Relaxed structures from a DFT study of Cr on Hf's site in HfO2 (P21/c)

They can include metastable forms and reference structures, such as a clean host or a free molecule. Learned potentials proposed many of the starting structures, and made any amorphous part.

A periodic cell (CrHf47O96, atomic moments summing to 1.8 μB), relaxed in r2SCAN:
144
Lattice="-4.249 10.3634 -5.2171 -4.249 -10.3634 -5.2171 -6.8419 0 10.4537" pbc="T T T"
Cr -7.419 0.208 -8.716
O -9.057 1.26 -7.995
O -8.626 -1.315 -7.707
O -6.849 -4.296 -7.028
O -6.803 0.886 -7.038
Hf -10.225 -0.222 -6.761
Hf -8.026 -2.803 -6.302
Hf -8.031 2.372 -6.317
O -6.307 -1.712 -6.007
O -6.317 3.461 -6.015
O -4.612 -8.976 -5.488
O -9.595 1.263 -5.357
O -4.493 -3.926 -5.334
O -4.484 1.254 -5.328
O -4.48 6.458 -5.332
O -9.113 -1.254 -5.097
O -7.285 -3.463 -4.405
O -7.278 1.701 -4.431
O -7.269 6.912 -4.405
Hf -5.541 -7.607 -4.155
Hf -10.681 -2.378 -4.131
Hf -5.571 -2.379 -4.118
Hf -5.577 2.811 -4.126
Hf -5.518 8.053 -4.135
Hf -8.449 -4.978 -3.687
Hf -3.362 -4.972 -3.691
Hf -8.461 0.215 -3.692
Hf -3.345 0.217 -3.676
Hf -8.457 5.415 -3.69
Hf -3.359 5.405 -3.688
O -6.743 -6.069 -3.405
O -11.861 -0.883 -3.398
O -6.75 -0.875 -3.402
O -6.755 4.305 -3.404
O -10.032 -3.852 -2.715
O -4.917 -3.857 -2.719
O -10.033 1.329 -2.726
O -4.933 1.339 -2.722
O -4.917 6.538 -2.72
O -4.447 -6.544 -2.489
O -9.548 -1.338 -2.483
O -4.439 -1.339 -2.482
O -9.56 3.843 -2.471
O -4.44 3.855 -2.487
O -7.721 -4.314 -1.795
O -2.606 -4.315 -1.802
O -12.838 0.867 -1.794
O -7.726 0.871 -1.798
O -2.628 0.871 -1.808
O -7.723 6.052 -1.797
Hf -6.006 -5.406 -1.525
Hf -11.123 -0.219 -1.516
Hf -6.004 -0.218 -1.515
Hf -6.005 4.97 -1.517
Hf -8.895 -2.811 -1.078
Hf -3.764 -2.805 -1.064
Hf -8.903 2.371 -1.074
Hf -3.787 2.377 -1.078
Hf -8.897 7.551 -1.076
O -7.187 -6.892 -0.785
O -12.292 -1.712 -0.769
O -7.185 -1.723 -0.792
O -2.057 -1.706 -0.798
O -7.193 3.466 -0.792
O -2.103 3.5 -0.791
O -7.174 8.645 -0.802
O -10.482 -3.916 -0.097
O -5.347 -3.925 -0.108
O -10.485 1.25 -0.1
O -5.36 1.258 -0.11
O -10.467 6.423 -0.103
O -5.345 6.438 -0.112
O -9.987 -6.432 0.125
O -4.864 -6.439 0.123
O -9.985 -1.262 0.134
O -4.872 -1.257 0.128
O -4.883 3.924 0.125
O -10.013 3.905 0.15
O -8.147 -8.653 0.802
O -13.269 -3.455 0.829
O -8.157 -3.476 0.817
O -8.162 1.715 0.815
O -3.042 1.715 0.805
O -8.154 6.898 0.811
O -13.379 1.575 0.885
Hf -6.434 -7.557 1.089
Hf -11.553 -2.4 1.089
Hf -6.436 -2.384 1.095
Hf -11.573 2.79 1.123
Hf -6.441 2.808 1.094
Hf -9.33 -4.977 1.542
Hf -9.331 0.211 1.531
Hf -4.212 0.216 1.529
Hf -9.338 5.405 1.541
O -7.628 -6.081 1.842
O -7.622 -0.882 1.817
O -2.497 -0.875 1.819
O -12.753 4.27 1.843
O -7.626 4.309 1.819
O -12.825 -0.884 1.866
O -10.892 -3.857 2.505
O -5.794 -3.857 2.507
O -10.913 1.312 2.503
O -5.783 1.326 2.496
O -10.91 6.512 2.508
O -10.43 -6.535 2.74
O -10.46 -1.345 2.729
O -5.306 -1.338 2.736
O -10.43 3.834 2.74
O -5.31 3.843 2.733
O -10.411 9.027 2.734
O -8.596 -4.334 3.44
O -8.6 0.86 3.425
O -3.446 0.887 3.403
O -8.596 6.067 3.428
Hf -11.994 -5.406 3.717
Hf -6.888 -5.431 3.727
Hf -6.873 -0.224 3.703
Hf -11.985 4.969 3.722
Hf -6.879 4.972 3.697
Hf -11.946 -0.226 3.753
Hf -9.818 -8.028 4.13
Hf -4.642 2.369 4.133
Hf -9.765 -2.824 4.154
Hf -9.761 2.373 4.151
Hf -9.776 7.59 4.16
O -8.054 -1.729 4.424
O -8.05 3.462 4.419
O -8.084 -6.943 4.484
O -6.212 1.255 5.092
O -5.742 -1.263 5.341
O -10.841 -6.432 5.355
O -10.834 -1.263 5.361
O -10.851 3.931 5.353
O -10.833 9.195 5.357
O -9.018 -3.479 6.037
O -9.02 1.722 6.035
Hf -7.309 -2.372 6.324
Hf -7.305 2.81 6.308
Hf -5.075 0.21 6.74
O -8.478 -0.874 7.04
O -8.482 4.313 7.036
O -6.632 1.321 7.674
Hf -7.718 -0.191 8.951

A periodic cell (CrHf47O96, charge -2, atomic moments summing to 3.4 μB), relaxed in r2SCAN:
144
Lattice="-4.249 10.3634 -5.2171 -4.249 -10.3634 -5.2171 -6.8419 0 10.4537" pbc="T T T"
O -8.801 -1.454 -7.659
O -6.859 -4.331 -7.022
O -6.853 0.898 -6.907
Hf -10.201 -0.201 -6.775
Hf -8.047 -2.82 -6.314
Hf -8.045 2.33 -6.327
O -6.319 -1.751 -6.035
O -6.321 3.476 -6.015
O -4.503 -9.104 -5.351
O -4.488 -3.93 -5.338
O -9.608 1.239 -5.274
O -4.479 1.255 -5.331
O -4.49 6.405 -5.338
O -9.105 -1.263 -5.077
O -7.29 -3.47 -4.396
O -7.313 1.747 -4.366
O -7.293 6.901 -4.408
Hf -5.529 -7.615 -4.096
Hf -10.68 -2.367 -4.136
Hf -5.575 -2.373 -4.141
Hf -5.581 2.797 -4.141
Hf -5.559 8.005 -4.108
Hf -8.448 -4.979 -3.687
Hf -3.35 -4.965 -3.696
Hf -8.47 0.222 -3.685
Hf -3.359 0.209 -3.704
Hf -8.457 5.398 -3.697
Hf -3.352 5.385 -3.7
O -6.736 -6.073 -3.407
O -11.854 -0.868 -3.401
O -6.747 -0.867 -3.416
O -6.748 4.308 -3.407
O -10.025 -3.852 -2.723
O -4.923 -3.843 -2.729
O -10.038 1.335 -2.695
O -4.925 1.32 -2.726
O -4.925 6.453 -2.741
O -5.092 -8.937 -2.596
O -4.398 -6.489 -2.497
O -9.552 -1.34 -2.478
O -4.44 -1.338 -2.491
O -9.546 3.844 -2.486
O -4.435 3.821 -2.491
O -7.719 -4.325 -1.794
O -2.605 -4.298 -1.807
O -12.823 0.869 -1.79
O -7.729 0.856 -1.78
O -2.61 0.861 -1.808
O -7.723 6.044 -1.792
Hf -5.991 -5.415 -1.528
Hf -11.118 -0.225 -1.505
Hf -6.002 -0.219 -1.523
Hf -5.998 4.957 -1.528
Hf -8.899 -2.82 -1.081
Hf -3.783 -2.809 -1.08
Hf -8.9 2.371 -1.07
Hf -3.769 2.364 -1.08
Hf -8.876 7.565 -1.074
O -7.178 -6.912 -0.799
O -12.288 -1.739 -0.806
O -7.182 -1.73 -0.806
O -2.103 -1.701 -0.799
O -7.176 3.449 -0.802
O -2.061 3.447 -0.806
O -7.181 8.648 -0.789
O -10.455 -3.939 -0.111
O -5.359 -3.927 -0.118
O -10.461 1.251 -0.099
O -5.359 1.254 -0.116
O -10.46 6.446 -0.107
O -5.355 6.429 -0.115
O -9.98 -6.444 0.133
O -4.882 -6.43 0.123
O -9.974 -1.262 0.123
O -4.883 -1.255 0.12
O -9.96 3.937 0.122
O -4.866 3.921 0.119
O -8.156 -8.635 0.823
O -13.266 -3.473 0.82
O -8.155 -3.461 0.813
O -8.157 1.72 0.822
O -3.052 1.724 0.814
O -13.244 1.839 0.824
O -8.152 6.902 0.82
Hf -6.427 -7.559 1.094
Hf -11.555 -2.362 1.107
Hf -6.437 -2.377 1.089
Cr -14.235 0.158 1.087
Hf -11.553 2.819 1.097
Hf -6.435 2.803 1.089
Hf -9.331 -4.968 1.54
Hf -9.343 0.211 1.546
Hf -4.216 0.217 1.533
Hf -9.326 5.399 1.54
O -7.603 -6.04 1.804
O -7.61 -0.869 1.806
O -2.528 -0.869 1.795
O -12.666 -0.85 1.784
O -7.605 4.31 1.809
O -12.694 4.361 1.806
O -10.898 -3.85 2.507
O -5.775 -3.847 2.493
O -5.801 1.335 2.497
O -10.884 1.351 2.51
O -10.888 6.528 2.506
O -10.405 -6.516 2.743
O -10.387 -1.339 2.735
O -5.31 -1.342 2.73
O -5.297 3.838 2.735
O -10.404 9.032 2.723
O -10.403 3.857 2.751
O -8.581 -4.298 3.422
O -3.512 0.836 3.435
O -8.579 0.866 3.429
O -8.581 6.036 3.428
Hf -11.985 -5.416 3.718
Hf -6.857 -5.386 3.697
Hf -12.074 -0.195 3.665
Hf -6.865 -0.219 3.701
Hf -11.989 4.956 3.717
Hf -6.866 4.958 3.704
Hf -9.774 -2.795 4.143
Hf -4.639 2.36 4.14
Hf -9.74 -7.987 4.175
Hf -9.768 2.364 4.15
Hf -9.775 7.551 4.151
O -8.017 -6.883 4.399
O -8.041 -1.719 4.421
O -8.036 3.45 4.425
O -6.213 1.253 5.112
O -10.84 -6.436 5.349
O -5.729 -1.254 5.341
O -10.89 9.006 5.291
O -10.855 -1.261 5.351
O -10.833 3.908 5.355
O -9.021 -3.448 6.035
O -9.006 1.709 6.038
Hf -7.301 -2.37 6.311
Hf -7.294 2.8 6.322
Hf -5.076 0.216 6.756
O -8.475 -0.872 7.036
O -8.471 4.298 7.039
O -6.637 1.33 7.72
Hf -7.728 -0.228 8.939

A periodic cell (CrHf47O96, charge -1, atomic moments summing to 2.7 μB), relaxed in r2SCAN:
144
Lattice="-4.249 10.3634 -5.2171 -4.249 -10.3634 -5.2171 -6.8419 0 10.4537" pbc="T T T"
Cr -7.499 0.136 -8.696
O -9.148 1.312 -7.953
O -8.641 -1.325 -7.706
O -6.852 -4.298 -7.028
O -6.84 0.861 -7.014
Hf -10.227 -0.204 -6.761
Hf -8.027 -2.804 -6.302
Hf -8.036 2.362 -6.33
O -6.31 -1.72 -6.008
O -6.316 3.457 -6.029
O -4.625 -8.979 -5.477
O -4.492 -3.918 -5.333
O -9.602 1.263 -5.337
O -4.486 1.26 -5.335
O -4.487 6.453 -5.336
O -9.115 -1.251 -5.099
O -7.288 -3.46 -4.404
O -7.291 1.717 -4.422
O -7.276 6.916 -4.408
Hf -5.536 -7.603 -4.144
Hf -10.685 -2.376 -4.134
Hf -5.571 -2.372 -4.125
Hf -5.579 2.81 -4.137
Hf -5.528 8.046 -4.142
Hf -8.45 -4.975 -3.687
Hf -3.36 -4.963 -3.693
Hf -8.467 0.222 -3.691
Hf -3.35 0.222 -3.688
Hf -8.458 5.415 -3.695
Hf -3.356 5.41 -3.692
O -6.744 -6.064 -3.405
O -11.856 -0.876 -3.406
O -6.753 -0.868 -3.406
O -6.752 4.313 -3.412
O -10.032 -3.849 -2.72
O -4.921 -3.846 -2.72
O -10.035 1.337 -2.72
O -4.937 1.34 -2.728
O -4.92 6.535 -2.725
O -4.432 -6.52 -2.491
O -9.549 -1.336 -2.484
O -4.442 -1.333 -2.487
O -9.554 3.848 -2.479
O -4.444 3.855 -2.49
O -7.722 -4.312 -1.795
O -2.609 -4.307 -1.8
O -12.832 0.861 -1.803
O -7.729 0.874 -1.797
O -2.634 0.871 -1.81
O -7.722 6.054 -1.8
Hf -6.002 -5.403 -1.529
Hf -11.123 -0.22 -1.512
Hf -6.008 -0.213 -1.518
Hf -6.004 4.971 -1.523
Hf -8.902 -2.812 -1.074
Hf -3.771 -2.801 -1.071
Hf -8.91 2.379 -1.068
Hf -3.784 2.38 -1.081
Hf -8.894 7.555 -1.075
O -7.183 -6.895 -0.792
O -12.283 -1.727 -0.792
O -7.184 -1.722 -0.796
O -2.07 -1.699 -0.802
O -7.19 3.468 -0.797
O -2.107 3.502 -0.797
O -7.173 8.644 -0.805
O -10.467 -3.929 -0.103
O -5.35 -3.921 -0.111
O -10.472 1.248 -0.103
O -5.362 1.26 -0.113
O -10.467 6.431 -0.103
O -5.346 6.44 -0.115
O -9.983 -6.439 0.131
O -4.869 -6.434 0.12
O -9.978 -1.26 0.132
O -4.874 -1.251 0.125
O -10.005 3.91 0.138
O -4.883 3.929 0.123
O -8.148 -8.644 0.805
O -13.272 -3.453 0.824
O -8.156 -3.468 0.82
O -13.335 1.654 0.847
O -8.156 1.718 0.814
O -3.053 1.726 0.809
O -8.155 6.896 0.812
Hf -6.434 -7.551 1.09
Hf -11.561 -2.365 1.105
Hf -6.437 -2.378 1.095
Hf -11.63 2.761 1.105
Hf -6.442 2.812 1.092
Hf -9.336 -4.973 1.545
Hf -9.333 0.217 1.535
Hf -4.213 0.221 1.528
Hf -9.348 5.391 1.54
O -7.619 -6.063 1.828
O -12.708 -0.879 1.845
O -7.611 -0.87 1.812
O -2.498 -0.868 1.813
O -12.739 4.309 1.828
O -7.624 4.311 1.816
O -10.895 -3.847 2.508
O -5.787 -3.849 2.504
O -10.895 1.325 2.51
O -5.783 1.334 2.495
O -10.907 6.521 2.508
O -10.427 -6.53 2.747
O -10.397 -1.34 2.746
O -5.302 -1.335 2.735
O -10.43 3.842 2.746
O -5.308 3.847 2.735
O -10.41 9.032 2.733
O -8.59 -4.323 3.437
O -8.584 0.872 3.426
O -3.466 0.876 3.414
O -8.6 6.058 3.429
Hf -11.986 -5.406 3.718
Hf -6.88 -5.42 3.724
Hf -11.966 -0.228 3.713
Hf -6.869 -0.219 3.703
Hf -11.984 4.968 3.714
Hf -6.881 4.973 3.702
Hf -9.765 2.377 4.146
Hf -4.645 2.374 4.136
Hf -9.793 -8.043 4.18
Hf -9.761 -2.814 4.153
Hf -9.774 7.588 4.159
O -8.07 -6.922 4.449
O -8.043 -1.724 4.425
O -8.046 3.462 4.425
O -6.211 1.258 5.096
O -5.734 -1.259 5.342
O -10.848 9.172 5.347
O -10.849 -6.419 5.355
O -10.84 -1.257 5.357
O -10.851 3.934 5.355
O -9.019 -3.461 6.042
O -9.019 1.726 6.038
Hf -7.306 -2.365 6.324
Hf -7.3 2.81 6.32
Hf -5.075 0.216 6.744
O -8.479 -0.866 7.037
O -8.482 4.315 7.036
O -6.634 1.319 7.684
Hf -7.72 -0.185 8.95

A periodic cell (CrHf47O96, charge +1, atomic moments summing to 1 μB), relaxed in r2SCAN:
144
Lattice="-4.249 10.3634 -5.2171 -4.249 -10.3634 -5.2171 -6.8419 0 10.4537" pbc="T T T"
Cr -7.383 0.214 -8.748
O -9.037 1.248 -8.035
O -8.67 -1.354 -7.649
O -6.883 0.771 -7.05
O -6.848 -4.286 -7.032
Hf -10.234 -0.231 -6.745
Hf -8.03 -2.812 -6.279
Hf -8.053 2.377 -6.315
O -6.303 -1.72 -5.992
O -6.31 3.419 -6.042
O -4.609 -8.908 -5.536
O -9.598 1.264 -5.363
O -4.487 -3.923 -5.325
O -4.491 1.247 -5.33
O -4.465 6.493 -5.325
O -9.115 -1.254 -5.07
O -7.278 -3.468 -4.39
O -7.274 1.687 -4.447
O -7.257 6.917 -4.39
Hf -5.548 -7.593 -4.163
Hf -10.677 -2.371 -4.114
Hf -5.567 -2.387 -4.101
Hf -5.583 2.804 -4.124
Hf -5.521 8.056 -4.084
Hf -8.45 -4.977 -3.68
Hf -3.357 -4.975 -3.684
Hf -8.455 0.209 -3.684
Hf -3.344 0.217 -3.672
Hf -8.455 5.417 -3.684
Hf -3.362 5.404 -3.684
O -6.745 -6.069 -3.395
O -11.87 -0.885 -3.372
O -6.74 -0.879 -3.391
O -6.758 4.301 -3.411
O -4.9 -3.859 -2.708
O -10.028 -3.85 -2.705
O -10.028 1.327 -2.724
O -4.93 1.335 -2.723
O -4.918 6.515 -2.712
O -4.449 -6.55 -2.491
O -9.55 -1.334 -2.468
O -4.42 -1.339 -2.468
O -9.56 3.843 -2.47
O -4.441 3.853 -2.49
O -7.717 -4.312 -1.786
O -2.591 -4.317 -1.791
O -12.847 0.889 -1.774
O -7.715 0.871 -1.797
O -2.623 0.888 -1.815
O -7.722 6.054 -1.792
Hf -6.005 -5.402 -1.519
Hf -11.125 -0.209 -1.508
Hf -5.993 -0.22 -1.507
Hf -6.005 4.97 -1.514
Hf -8.884 -2.804 -1.074
Hf -8.887 2.365 -1.085
Hf -3.792 2.387 -1.075
Hf -8.898 7.553 -1.069
Hf -3.742 -2.798 -1.046
O -7.188 -6.886 -0.772
O -7.176 -1.719 -0.782
O -1.998 -1.699 -0.766
O -7.191 3.464 -0.794
O -2.116 3.527 -0.78
O -7.184 8.656 -0.779
O -12.295 -1.696 -0.747
O -12.337 3.417 -0.699
O -10.478 -3.909 -0.094
O -5.328 -3.922 -0.102
O -10.488 1.264 -0.095
O -5.357 1.262 -0.107
O -10.465 6.425 -0.098
O -5.348 6.438 -0.101
O -9.989 -6.425 0.122
O -4.854 -6.446 0.12
O -9.983 -1.255 0.142
O -4.858 -1.256 0.137
O -9.995 3.916 0.15
O -4.882 3.926 0.128
O -8.147 -8.659 0.809
O -13.258 -3.459 0.83
O -8.149 -3.473 0.822
O -8.17 1.72 0.818
O -3.031 1.706 0.797
O -8.15 6.907 0.818
O -13.427 1.462 0.907
Hf -6.433 -7.559 1.092
Hf -11.535 -2.415 1.087
Hf -6.429 -2.378 1.102
Hf -11.49 2.832 1.121
Hf -6.441 2.808 1.095
Hf -9.32 -4.968 1.538
Hf -9.329 0.212 1.533
Hf -4.215 0.224 1.537
Hf -9.321 5.42 1.538
O -7.627 -0.881 1.825
O -2.515 -0.883 1.842
O -7.618 4.317 1.821
O -7.635 -6.091 1.855
O -12.836 -0.899 1.882
O -12.755 4.236 1.856
O -10.884 -3.858 2.511
O -5.798 -3.859 2.512
O -10.953 1.314 2.501
O -5.789 1.33 2.498
O -10.899 6.506 2.514
O -10.435 -6.519 2.724
O -10.468 -1.346 2.736
O -10.411 3.84 2.734
O -5.305 3.843 2.736
O -5.313 -1.335 2.753
O -10.425 9.037 2.808
O -8.594 -4.336 3.444
O -8.619 0.859 3.426
O -3.442 0.901 3.4
O -8.58 6.081 3.427
Hf -12.005 -5.388 3.72
Hf -6.886 -5.423 3.725
Hf -6.878 -0.221 3.711
Hf -11.981 4.969 3.728
Hf -6.859 4.969 3.697
Hf -11.931 -0.252 3.777
Hf -9.839 -7.973 4.066
Hf -4.64 2.369 4.136
Hf -9.755 -2.829 4.164
Hf -9.765 2.372 4.154
Hf -9.741 7.564 4.161
O -8.056 -1.725 4.441
O -8.057 3.47 4.414
O -6.214 1.258 5.087
O -10.827 -6.422 5.349
O -10.866 3.941 5.347
O -10.827 -1.268 5.371
O -5.749 -1.264 5.372
O -10.799 9.341 5.535
O -9.009 -3.487 6.048
O -9.027 1.725 6.028
Hf -7.312 -2.368 6.346
Hf -7.314 2.816 6.291
Hf -5.073 0.212 6.749
O -8.487 4.311 7.04
O -8.471 -0.864 7.059
O -6.629 1.334 7.654
Hf -7.728 -0.152 8.967

A periodic cell (CrHf23O48, charge -2, atomic moments summing to 3.5 μB), relaxed in r2SCAN:
72
Lattice="5.9776 -5.1817 -5.2301 5.9776 5.1817 -5.2301 3.3847 0 10.4407" pbc="T T T"
O 8.458 0.886 -7.01
Hf 10.221 -0.194 -6.764
Hf 7.32 -2.825 -6.26
Hf 7.286 2.425 -6.284
O 9.028 -1.682 -6.04
O 10.855 1.267 -5.328
O 6.221 -1.211 -5.096
O 11.345 -1.236 -5.082
O 6.191 3.938 -5.134
O 8.032 -3.353 -4.427
O 8.036 1.757 -4.397
Hf 9.714 -2.368 -4.15
Hf 9.767 2.84 -4.13
Hf 6.87 0.236 -3.695
Hf 11.977 0.229 -3.687
O 8.609 -0.813 -3.407
O 5.285 -3.851 -2.703
O 5.301 1.296 -2.738
O 10.405 1.361 -2.718
O 5.821 -1.342 -2.493
O 10.9 -1.305 -2.466
O 5.687 3.748 -2.425
O 2.522 0.872 -1.805
O 7.607 0.878 -1.785
O 12.71 0.881 -1.801
O 7.658 -4.283 -1.728
Hf 4.232 -0.223 -1.533
Hf 9.331 -0.199 -1.511
Hf 14.472 -0.175 -1.498
Hf 6.447 -2.829 -1.101
Hf 6.42 2.38 -1.071
O 3.06 -1.723 -0.802
O 8.166 -1.706 -0.796
O 8.154 3.464 -0.799
O 4.869 1.263 -0.115
O 9.978 1.275 -0.105
O 5.37 -1.239 0.117
O 10.467 -1.235 0.137
O 7.175 -3.433 0.838
O 7.18 1.74 0.834
O 12.285 1.746 0.816
Hf 8.907 -2.366 1.096
Hf 8.894 2.838 1.094
Hf 6.003 0.231 1.535
Hf 11.116 0.243 1.549
Cr 0.984 0.142 1.714
O 2.682 -0.856 1.828
O 7.732 -0.848 1.811
O 12.818 -0.842 1.793
O 7.727 4.334 1.819
O 9.582 -3.855 2.451
O 4.455 1.356 2.499
O 9.535 1.366 2.504
O 4.976 -1.321 2.741
O 10.023 -1.324 2.742
O 10.054 3.868 2.716
O 6.758 0.896 3.423
Hf 3.348 -0.204 3.693
Hf 8.471 -0.208 3.715
Hf 5.585 2.398 4.146
Hf 5.586 -2.79 4.155
O 7.266 -1.671 4.434
O 7.273 3.503 4.426
O 9.001 -3.785 4.965
O 4.03 1.279 5.106
O 9.115 1.277 5.108
O 4.486 -1.238 5.345
O 6.34 1.74 6.03
Hf 8.095 -2.425 6.31
Hf 8.065 2.863 6.316
Hf 5.176 0.229 6.742
O 6.882 -0.88 7.031

A periodic cell (CrHf23O48, charge +2), relaxed in HSE06:
72
Lattice="5.9776 -5.1817 -5.2301 5.9776 5.1817 -5.2301 3.3847 0 10.4407" pbc="T T T"
O 8.554 0.909 -7.093
Hf 10.202 -0.309 -6.75
Hf 7.381 2.322 -6.371
O 8.973 -1.759 -5.929
O 10.829 1.277 -5.416
O 6.215 -1.184 -5.155
O 11.317 -1.267 -5.084
O 6.283 4.43 -4.713
O 8.054 1.729 -4.43
O 7.822 -3.752 -4.334
Hf 9.8 2.745 -4.191
Hf 9.848 -2.356 -4.112
Hf 4.666 2.812 -4.066
Hf 6.88 0.203 -3.714
Hf 12 0.226 -3.744
O 8.561 -0.966 -3.406
O 5.536 -4.021 -2.898
O 10.402 1.299 -2.784
O 5.313 1.255 -2.742
O 5.76 -1.41 -2.537
O 10.935 -1.349 -2.515
O 5.733 3.734 -2.401
O 12.7 0.93 -1.893
O 7.574 -4.427 -1.82
O 7.629 0.836 -1.828
O 2.501 0.906 -1.799
Hf 14.416 -0.09 -1.573
Hf 4.208 -0.226 -1.544
Hf 9.35 -0.224 -1.549
Hf 6.449 -2.809 -1.143
Hf 6.472 2.323 -1.082
O 8.17 -1.757 -0.851
O 8.169 3.444 -0.793
O 2.996 -1.656 -0.716
O 4.85 1.248 -0.106
O 9.991 1.263 -0.144
O 5.369 -1.281 0.087
O 10.475 -1.25 0.082
O 7.199 -3.493 0.721
O 12.336 1.672 0.735
O 7.177 1.705 0.812
Hf 8.884 -2.364 1.035
Hf 8.88 2.804 1.112
Hf 5.986 0.209 1.509
Hf 11.13 0.216 1.476
Cr 1.1 0.205 1.66
O 7.685 -0.9 1.818
O 7.724 4.327 1.809
O 12.782 -0.949 1.875
O 2.414 -0.838 1.883
O 9.585 -3.843 2.376
O 4.378 1.304 2.478
O 9.589 1.317 2.463
O 4.802 -1.339 2.693
O 10.005 -1.313 2.676
O 10.007 3.863 2.843
O 6.749 0.928 3.371
Hf 8.442 -0.173 3.68
Hf 3.392 -0.211 3.786
Hf 10.617 -2.761 3.995
Hf 5.557 -2.791 4.134
Hf 5.642 2.414 4.159
O 7.197 -1.596 4.452
O 7.411 3.538 4.502
O 8.978 -3.654 4.808
O 4.072 1.272 5.074
O 9.16 1.382 5.08
O 4.472 -1.261 5.382
O 6.369 1.716 6.027
Hf 8.063 -2.399 6.227
Hf 5.186 0.208 6.749
O 6.829 -0.939 7.075

A periodic cell (CrHf23O48, charge +1, net moment 1 μB), relaxed in HSE06:
72
Lattice="5.9776 -5.1817 -5.2301 5.9776 5.1817 -5.2301 3.3847 0 10.4407" pbc="T T T"
O 8.503 0.915 -7.059
Hf 10.192 -0.252 -6.762
Hf 7.33 2.385 -6.316
O 8.976 -1.757 -5.944
O 10.831 1.273 -5.391
O 11.315 -1.261 -5.089
O 6.223 -1.211 -5.135
O 6.267 4.187 -4.911
O 8.064 1.701 -4.428
O 7.857 -3.754 -4.334
Hf 9.773 2.766 -4.174
Hf 9.833 -2.352 -4.124
Hf 4.716 2.88 -4.098
Hf 6.867 0.213 -3.711
Hf 12.014 0.219 -3.715
O 8.552 -0.962 -3.405
O 5.433 -3.959 -2.843
O 10.412 1.306 -2.764
O 5.32 1.316 -2.733
O 5.771 -1.369 -2.522
O 10.917 -1.349 -2.513
O 5.779 3.822 -2.431
O 7.577 -4.42 -1.875
O 12.727 0.908 -1.861
O 2.495 0.901 -1.797
O 7.625 0.852 -1.821
Hf 4.206 -0.211 -1.545
Hf 9.337 -0.226 -1.542
Hf 14.469 -0.141 -1.507
Hf 6.415 -2.812 -1.139
Hf 6.459 2.358 -1.094
O 8.159 -1.767 -0.856
O 3.037 -1.688 -0.759
O 8.164 3.463 -0.792
O 4.852 1.257 -0.114
O 9.986 1.259 -0.134
O 5.37 -1.276 0.091
O 10.458 -1.25 0.093
O 7.201 -3.508 0.714
O 7.175 1.716 0.8
O 12.313 1.692 0.76
Hf 8.882 -2.375 1.038
Hf 8.889 2.817 1.106
Hf 5.997 0.214 1.502
Hf 11.114 0.23 1.506
Cr 1.117 0.216 1.683
O 7.696 -0.892 1.801
O 7.728 4.31 1.829
O 2.468 -0.895 1.855
O 12.786 -0.918 1.862
O 9.582 -3.84 2.401
O 4.385 1.307 2.468
O 9.559 1.336 2.481
O 4.846 -1.343 2.698
O 10.004 -1.317 2.693
O 10.03 3.865 2.781
O 6.739 0.904 3.375
Hf 3.401 -0.232 3.746
Hf 8.446 -0.184 3.691
Hf 10.614 -2.77 4.022
Hf 5.575 -2.809 4.135
Hf 5.628 2.399 4.162
O 7.224 -1.631 4.437
O 7.354 3.515 4.464
O 9.006 -3.702 4.88
O 4.044 1.261 5.071
O 9.137 1.332 5.093
O 4.484 -1.257 5.358
O 6.362 1.734 6.02
Hf 8.064 -2.412 6.259
Hf 5.189 0.226 6.734
O 6.854 -0.9 7.05

A periodic cell (CrHf23O48, net moment 2 μB), relaxed in HSE06:
72
Lattice="5.9776 -5.1817 -5.2301 5.9776 5.1817 -5.2301 3.3847 0 10.4407" pbc="T T T"
O 8.49 0.895 -7.029
Hf 10.19 -0.239 -6.756
Hf 7.251 -2.838 -6.327
Hf 7.289 2.414 -6.296
O 8.984 -1.753 -5.975
O 10.832 1.268 -5.363
O 11.297 -1.271 -5.099
O 6.215 -1.238 -5.105
O 6.237 4.024 -5.088
O 7.919 -3.614 -4.352
O 8.043 1.718 -4.413
Hf 9.756 2.783 -4.156
Hf 9.735 -2.397 -4.121
Hf 6.856 0.219 -3.698
Hf 11.986 0.204 -3.705
O 8.553 -0.914 -3.401
O 5.408 -3.935 -2.775
O 10.4 1.317 -2.75
O 5.309 1.351 -2.724
O 5.778 -1.356 -2.497
O 10.88 -1.354 -2.506
O 5.833 3.874 -2.482
O 7.665 -4.292 -1.844
O 2.501 0.873 -1.801
O 7.613 0.871 -1.809
O 12.709 0.878 -1.84
Hf 4.214 -0.216 -1.532
Hf 9.325 -0.22 -1.526
Hf 14.467 -0.186 -1.516
Hf 6.431 -2.811 -1.112
Hf 6.439 2.378 -1.088
O 3.041 -1.705 -0.773
O 8.147 -1.724 -0.804
O 8.153 3.477 -0.794
O 4.855 1.253 -0.11
O 9.98 1.259 -0.122
O 5.356 -1.268 0.113
O 10.459 -1.252 0.117
O 7.19 -3.498 0.76
O 7.181 1.714 0.797
O 12.296 1.702 0.79
Hf 8.893 -2.377 1.076
Hf 8.898 2.814 1.095
Hf 6.005 0.217 1.512
Hf 11.114 0.22 1.535
Cr 1.073 0.214 1.73
O 7.704 -0.892 1.819
O 12.813 -0.896 1.844
O 7.71 4.296 1.82
O 2.489 -0.874 1.853
O 9.576 -3.859 2.441
O 4.422 1.307 2.485
O 9.549 1.334 2.497
O 4.864 -1.346 2.707
O 10.014 -1.343 2.731
O 10.037 3.851 2.718
O 6.747 0.886 3.396
Hf 3.389 -0.218 3.735
Hf 8.457 -0.212 3.708
Hf 5.576 -2.815 4.14
Hf 5.602 2.386 4.15
O 7.244 -1.673 4.437
O 7.294 3.5 4.439
O 8.996 -3.79 4.952
O 4.029 1.262 5.095
O 9.122 1.286 5.104
O 4.49 -1.254 5.344
O 6.354 1.73 6.018
Hf 8.069 -2.426 6.286
Hf 8.093 2.876 6.306
Hf 5.188 0.221 6.738
O 6.871 -0.892 7.04
